Relaxed structures: Sr2LaInTe4

In Sr2LaInTe4, one Te atom in 16 (next to 2 In, 1 La and 3 Sr) was replaced by Se, Sb or I. All runs used one cell of 32 atoms, in which the atoms and the lattice relaxed.

Se substituting for Te (next to 2 In, 1 La and 3 Sr) in Sr2LaInTe4 (P2/m), 1 in 16, relaxed in r2SCAN:
32
Lattice="5.3057 0 7.8501 -7.984 9.4173 -0.007 -7.984 -9.4173 -0.007" pbc="T T T"
Sr -7.945 -9.357 0.038
Sr -7.945 -4.769 0.038
La -11.973 -2.371 -0.005
La -3.989 -2.338 0.002
La -3.994 2.354 0.015
La -12.074 2.354 0.056
Se -6.622 -7.063 1.686
Te -2.719 -4.702 1.904
Te -6.61 -2.349 1.868
Te -10.703 -0.007 1.897
Te -2.685 0.015 1.91
Te -6.622 2.354 1.865
Te -2.685 4.694 1.91
Te -6.61 7.058 1.868
Sr -1.172 2.354 3.835
In -5.363 -9.381 3.885
In -5.363 -4.744 3.885
Sr -1.34 -2.362 3.933
Sr -9.324 -2.347 3.926
In -5.314 0.024 3.949
Sr -9.316 2.354 3.922
In -5.314 4.685 3.949
Te -4.062 -7.063 5.968
Te 0.037 -4.704 5.963
Te -4.063 -2.421 5.956
Te -7.947 -0.005 5.956
Te 0.016 0.005 5.964
Te -4.083 2.354 5.978
Te 0.016 4.704 5.964
Te -4.063 7.13 5.956
Sr -2.706 -0.006 7.825
Sr -2.706 4.714 7.825

Se substituting for Te (next to 2 In, 1 La and 3 Sr) in Sr2LaInTe4 (P2/m), 1 in 16, relaxed in PBEsol:
32
Lattice="5.171 0 7.7418 -7.8135 9.2585 0.0149 -7.8135 -9.2585 0.0149" pbc="T T T"
La -11.714 -2.332 0.028
La -3.9 -2.297 0.014
La -3.909 2.315 0.028
Sr -7.775 -9.2 0.063
Sr -7.775 -4.688 0.063
La -11.8 2.315 0.082
Se -6.467 -6.944 1.718
Te -2.678 -4.622 1.898
Te -6.46 -2.305 1.886
Te -10.491 -0.007 1.913
Te -2.65 0.013 1.907
Te -6.475 2.315 1.881
Te -2.65 4.616 1.907
Te -6.46 6.934 1.886
In -5.273 -9.201 3.835
In -5.273 -4.687 3.835
Sr -1.158 2.315 3.8
Sr -9.134 -2.307 3.908
Sr -1.321 -2.322 3.893
In -5.215 0.013 3.912
Sr -9.126 2.315 3.904
In -5.215 4.616 3.912
Te -4.004 -6.944 5.889
Te -4.007 -2.387 5.871
Te -7.777 -0.004 5.902
Te 0.014 0.005 5.887
Te -4.021 2.315 5.893
Te -7.777 4.634 5.902
Te 0.014 4.624 5.887
Te -4.007 7.017 5.871
Sr -2.67 -0.009 7.736
Sr -2.67 4.638 7.736

Sb substituting for Te (next to 2 In, 1 La and 3 Sr) in Sr2LaInTe4 (P2/m), 1 in 16, relaxed in r2SCAN:
32
Lattice="5.3445 0 7.8401 -8.0368 9.3781 -0.0109 -8.0368 -9.3781 -0.0109" pbc="T T T"
Sr -8.035 -4.696 0.001
Sr -8.028 -0.019 -0.006
Sr 0.002 0.007 0.012
La -12.076 2.345 0.007
La -4.012 2.345 0.001
Sr -8.028 4.708 -0.006
Sb -6.631 -7.034 1.905
Te -2.718 -4.68 1.912
Te -6.622 -2.395 1.906
Te -10.754 -0.009 1.901
Te -2.736 -0.006 1.893
Te -6.641 2.345 1.864
Te -2.736 4.695 1.893
Te -6.622 7.084 1.906
In -5.451 -9.195 3.729
In -5.451 -4.873 3.729
Sr -9.395 -2.35 3.923
Sr -1.358 -2.339 3.933
In -5.352 -0.009 3.942
Sr -9.369 2.345 3.916
Sr -1.348 2.345 3.915
In -5.352 4.699 3.942
Te -7.983 -4.683 5.928
Te 0.035 -4.682 5.938
Te -8.002 -0.007 5.927
Te 0.053 -0.006 5.939
Te -4.075 -7.034 5.95
Te -4.088 -2.378 5.952
Te -4.065 2.345 5.974
Te -4.088 7.067 5.952
La -6.695 -2.341 7.821
La 1.342 -2.348 7.832

Sb substituting for Te (next to 2 In, 1 La and 3 Sr) in Sr2LaInTe4 (P2/m), 1 in 16, relaxed in PBEsol:
32
Lattice="5.2264 0 7.7424 -7.8788 9.2012 0.0025 -7.8788 -9.2012 0.0025" pbc="T T T"
Sr -7.876 -4.611 0.02
La -11.806 -2.295 0.004
La -3.928 -2.305 0.002
Sr 0.003 0.01 0.018
La -11.837 2.3 0.031
La -3.932 2.3 0.009
Sb -6.5 -6.901 1.908
Te -2.673 -4.592 1.9
Te -6.486 -2.339 1.912
Te -10.552 -0.009 1.902
Te -2.702 -0.007 1.887
Te -6.504 2.3 1.87
Te -2.702 4.607 1.887
Te -6.486 6.94 1.912
In -5.333 -9.046 3.727
In -5.333 -4.755 3.727
Sr -9.213 -2.305 3.891
Sr -1.334 -2.296 3.888
In -5.259 -0.007 3.898
Sr -9.192 2.3 3.887
Sr -1.327 2.3 3.874
In -5.259 4.607 3.898
Te -4.019 -6.901 5.869
Te -7.819 -4.594 5.864
Te -4.038 -2.351 5.86
Te -7.841 -0.006 5.866
Te 0.059 -0.007 5.862
Te -4.012 2.3 5.891
Te -7.841 4.606 5.866
Te -4.038 6.951 5.86
Sr -2.646 -0.023 7.74
Sr -2.646 4.624 7.74

I substituting for Te (next to 2 In, 1 La and 3 Sr) in Sr2LaInTe4 (P2/m), 1 in 16, spin-polarized, relaxed in r2SCAN:
32
Lattice="5.3283 0 7.858 -8.0519 9.4065 0.0157 -8.0519 -9.4065 0.0157" pbc="T T T"
La -4.038 -2.371 0.016
La -12.09 -2.332 0.032
Sr -8.037 -0.009 0.033
La -4.024 2.352 0.008
Sr -8.037 4.713 0.033
I -6.746 -7.055 1.858
Te -10.76 -4.707 1.923
Te -6.671 -2.378 1.893
Te -10.78 0.009 1.919
Te -2.708 0.004 1.907
Te -6.669 2.352 1.881
Te -10.78 4.694 1.919
Te -6.671 7.081 1.893
Sr -1.345 -2.358 3.925
Sr -9.397 -2.345 3.941
In -5.414 0.012 3.896
Sr -9.411 2.352 3.948
In -5.414 4.692 3.896
Sr -1.465 2.352 4.006
In -5.324 -4.579 4.076
In -5.324 9.283 4.076
Te -4.088 -7.055 6.015
Te -0.001 -4.722 5.982
Te -4.116 -2.324 5.969
Te -8.053 0.019 5.997
Te -0.002 0 5.961
Te -4.097 2.352 5.994
Te -0.002 4.703 5.961
Te -4.116 7.027 5.969
Sr -2.761 -4.642 7.818
La -6.634 2.352 7.81
Sr -2.761 9.346 7.818

I substituting for Te (next to 2 In, 1 La and 3 Sr) in Sr2LaInTe4 (P2/m), 1 in 16, spin-polarized, relaxed in PBEsol:
32
Lattice="5.204 0 7.7554 -7.8768 9.2434 0.0241 -7.8768 -9.2434 0.0241" pbc="T T T"
La -11.824 -2.307 0.041
La -3.947 -2.315 0.017
Sr -7.866 -0.006 0.044
Sr -7.866 4.628 0.044
I -6.576 -6.933 1.869
Te -10.542 -4.626 1.919
Te -2.695 -4.63 1.893
Te -6.515 -2.335 1.898
Te -10.572 0.008 1.917
Te -2.665 0.005 1.895
Te -6.515 2.311 1.887
Te -6.515 6.957 1.898
Sr -9.2 -2.308 3.903
Sr -1.323 -2.314 3.879
In -5.296 0.012 3.86
Sr -9.209 2.311 3.908
In -5.296 4.609 3.86
In -5.218 -4.512 4.019
Sr -1.431 2.311 3.953
In -5.218 9.134 4.019
Te -4.014 -6.933 5.92
Te -7.874 -4.624 5.901
Te -4.04 -2.276 5.885
Te -7.861 0.016 5.919
Te 0.002 0.003 5.877
Te -4.035 2.311 5.905
Te -7.861 4.606 5.919
Te -4.04 6.898 5.885
Sr -2.704 -4.565 7.726
La -6.517 2.311 7.732
Sr -2.704 9.187 7.726
La 1.268 2.311 7.766
